Crystal record: SmMnB3Si (Pbam)

The starting structure is that of TbRuB4 (Pbam), with Tb replaced by Sm, Ru replaced by Mn, and the B on one of its sites replaced by Si.

Method
VASP relaxed the atoms and the lattice in PBE, with PBE PAW potentials (B, Si, Mn_pv, Sm_3), a 520 eV cutoff, Gaussian smearing of 0.1 eV and 4×2×7 k-points along the computed cell's own vectors. The spins are collinear and spin–orbit coupling is left out, so no moment has an orbital part. An atom's moment is the part within a sphere round it, so the atoms' moments needn't add up to the cell's. In a test, such moments on V to Ni lay typically 0.2 to 0.4 μB from measured ordered moments. In a test, a search of spin orders like the one below ended with antiparallel spins for three in four known antiferromagnets, and with parallel ones for seven in eight ferromagnets.

Computing times, on virtual CPUs of a shared server
Method | k-points | Work | Runs | Total CPU time
PBE (VASP) | 4×2×7 | 1 cell of 24 atoms, relaxed | 6 | 5.3 h
A total includes any relaxation, mostly from another method's geometry, and further runs for band edges, spin states, other properties or references, whose cells and meshes can differ.

The 4f electrons of Sm are frozen in the core, as in Sm³⁺, so no computed moment includes theirs. By Hund's rules the free ion has 0.71 μB, from spin and orbit together, and a crystal's field can lower that. The PBE formation energy is against the pure elements, each relaxed by the same method, and has no fitted corrections. In a test on known compounds, such values lay typically 0.05 eV per atom from measured enthalpies, and over 0.18 in one case of ten. It doesn't show whether the crystal is stable against other compounds.

Structure
The crystal is orthorhombic (Pbam). Its 24-atom cell in JSON:
{"lattice_angstrom": [[6.3205, 0.0, 0.0], [0.0, 12.2547, 0.0], [0.0, 0.0, 3.6133]], "species": ["B", "B", "B", "B", "B", "B", "B", "B", "B", "B", "B", "B", "Si", "Si", "Si", "Si", "Mn", "Mn", "Mn", "Mn", "Sm", "Sm", "Sm", "Sm"], "fractional": [[0.4763, 0.1929, 0.0], [0.5237, 0.8071, 0.0], [0.9763, 0.3071, 0.0], [0.0237, 0.6929, 0.0], [0.2694, 0.3006, 0.0], [0.7306, 0.6994, 0.0], [0.7694, 0.1994, 0.0], [0.2306, 0.8006, 0.0], [0.4141, 0.0546, 0.0], [0.5859, 0.9454, 0.0], [0.9141, 0.4454, 0.0], [0.0859, 0.5546, 0.0], [0.3394, 0.4604, 0.0], [0.6606, 0.5396, 0.0], [0.8394, 0.0396, 0.0], [0.1606, 0.9604, 0.0], [0.1136, 0.4089, 0.5], [0.8864, 0.5911, 0.5], [0.6136, 0.0911, 0.5], [0.3864, 0.9089, 0.5], [0.1355, 0.1563, 0.5], [0.8645, 0.8437, 0.5], [0.6355, 0.3437, 0.5], [0.3645, 0.6563, 0.5]]}

Spin moments in μB, without the 4f electrons of Sm, in the same order of atoms:
PBE: 0.01 0.01 −0.01 −0.01 −0.02 −0.02 0.02 0.02 0.02 0.02 −0.02 −0.02 −0.01 −0.01 0.01 0.01 1.80 1.80 −1.80 −1.80 0.01 0.01 −0.01 −0.01

Results
Net spin moment of the 24-atom cell, without the 4f electrons of Sm: PBE gives 0.00 μB
Formation energy: PBE gives −0.393 eV/atom
Volume: PBE gives 11.66 Å³ per atom

In PBE the state given has antiparallel spins that cancel, and no gap or one of under 0.1 eV. Its spins started with sizes of 4 μB on Mn. The crystal was first relaxed from a start with parallel spins, and two other patterns of signs were then tried at that geometry. The lower lay 4 meV per atom of Mn below the first state, so it was relaxed in its turn and is the one given. The first had parallel spins, with a net moment of 7.21 μB for this cell. So small a difference leaves the true order open. The relaxation kept the symmetry of the atoms and their starting spins. Any distortions of under 0.02 Å were then averaged out.